Monoclinic AlTaN2O from first principles

The starting structure is that of LaTaN2O (C2/m), with La replaced by Al.

Method
The geometry is from PBEsol (VASP, 520 eV cutoff) under symmetry constraints. Single-point runs followed with the hybrid HSE06@PBE (GPAW). Values from the machine-learned potential SevenNet-l3i5 follow a separate relaxation.

Computing times, on virtual CPUs of a shared server
Method | k-points | One run
PBEsol (VASP) | 7×7×7 | not given
LAK (VASP) | 7×7×7 | not given
HSE06@PBE (GPAW) | 4×4×4 | 6.1 min on 4 CPUs
SevenNet-l3i5 | n/a | under 1 s on 1 CPU
One run is the wall time to compute the 10-atom cell from scratch, at fixed geometry with those k-points, plus any analysis of its bands, orbitals and charges, which differs between methods.

A machine-learned potential finds that this structure, once disturbed, distorts and gains at least 10 meV per atom.

Structure
data_AlTaN2O
_symmetry_space_group_name_H-M 'C2/m'
_symmetry_Int_Tables_number 12
_cell_length_a 7.599
_cell_length_b 7.892
_cell_length_c 5.05
_cell_angle_alpha 90
_cell_angle_beta 129
_cell_angle_gamma 90
loop_
_atom_site_label
_atom_site_fract_x
_atom_site_fract_y
_atom_site_fract_z
N1 0 0.3306 0.5
N2 0.7206 0 0.1257
O1 0 0.1849 0
Al1 0.589 0 0.3346
Ta1 0.25 0.25 0

Ta has 4 N at 2.09 to 2.13 and 2 O at 1.97 Å; Al has 4 N at 1.86 to 2.01 Å.

Stability
At 0 K, PBEsol finds it unstable, with imaginary vibration at the zone centre (down to 71i cm⁻¹).

Properties
Property | Method and value
Band gap (eV) | PBEsol gives 1.23, HSE06@PBE gives 2.65
Formation energy (eV/atom) | PBEsol gives −1.492, SevenNet-l3i5 gives −1.441
Volume per atom (Å³) | PBEsol gives 11.77, SevenNet-l3i5 gives 12.04
Harmonic-mean electron mass (m_e) | PBEsol gives 0.468
Harmonic-mean hole mass (m_e) | PBEsol gives 0.80
Highest TO phonon at Γ (cm⁻¹) | PBEsol gives 879, SevenNet-l3i5 gives 795

In PBEsol the gap is indirect; the valence edge is mainly N p; the conduction edge is mainly Ta d.